Relaxed structures: AgBiTe2

One point defect at a time was put into AgBiTe2: Ag vacancy; Te vacancy. The perfect cell has 28 atoms. Its lattice was held, and the atoms relaxed.

AgBiTe2 (R-3m), relaxed in r2SCAN (VASP):
{"group": "R-3m", "cell": {"a": 4.408, "c": 21.121}, "sites": [["Ag", "3a", 0, 0, 0], ["Bi", "3b", 0, 0, 0.5], ["Te", "6c", 0, 0, 0.2554]]}

A neutral Ag vacancy in AgBiTe2 (R-3m), 28-atom cell, relaxed in r2SCAN (VASP):
{"group": "R-3", "cell": {"a": 11.663, "c": 21.121}, "sites": [["Ag", "18f", 0.0499, 0.2403, 0.6659], ["Bi", "3b", 0, 0, 0.5], ["Bi", "18f", 0.0427, 0.2381, 0.167], ["Te", "6c", 0, 0, 0.2526], ["Te", "18f", 0.051, 0.2372, 0.4103], ["Te", "18f", 0.0535, 0.2474, 0.9218]]}

A neutral Ag vacancy in AgBiTe2 (R-3m), 28-atom cell, relaxed in PBEsol (VASP):
{"group": "R-3", "cell": {"a": 11.504, "c": 20.623}, "sites": [["Ag", "18f", 0.0491, 0.8096, 0.6663], ["Bi", "3b", 0, 0, 0.5], ["Bi", "18f", 0.0435, 0.8059, 0.1666], ["Te", "6c", 0, 0, 0.256], ["Te", "18f", 0.0498, 0.8125, 0.4079], ["Te", "18f", 0.0516, 0.8064, 0.924]]}

A neutral Te vacancy in AgBiTe2 (R-3m), 28-atom cell, relaxed in r2SCAN (VASP):
{"group": "R3", "cell": {"a": 11.663, "c": 21.121}, "sites": [["Ag", "3a", 0, 0, 0.9936], ["Ag", "9b", 0.0449, 0.2379, 0.6629], ["Ag", "9b", 0.1357, 0.7058, 0.0045], ["Bi", "3a", 0, 0, 0.4989], ["Bi", "9b", 0.0444, 0.2076, 0.1707], ["Bi", "9b", 0.147, 0.7194, 0.4992], ["Te", "3a", 0, 0, 0.7433], ["Te", "9b", 0.0407, 0.2321, 0.4093], ["Te", "9b", 0.0562, 0.2445, 0.9209], ["Te", "9b", 0.138, 0.7122, 0.2558], ["Te", "9b", 0.1497, 0.7204, 0.7454]]}

A neutral Te vacancy in AgBiTe2 (R-3m), 28-atom cell, relaxed in PBEsol (VASP):
{"group": "R3", "cell": {"a": 11.504, "c": 20.623}, "sites": [["Ag", "3a", 0, 0, 0.0051], ["Ag", "9b", 0.0384, 0.8031, 0.6628], ["Ag", "9b", 0.1391, 0.4271, 0.0034], ["Bi", "3a", 0, 0, 0.5004], ["Bi", "9b", 0.0531, 0.8137, 0.1683], ["Bi", "9b", 0.1706, 0.4599, 0.4945], ["Te", "3a", 0, 0, 0.2595], ["Te", "9b", 0.0459, 0.8059, 0.4085], ["Te", "9b", 0.0543, 0.8162, 0.924], ["Te", "9b", 0.139, 0.4342, 0.2594], ["Te", "9b", 0.1461, 0.4215, 0.7433]]}
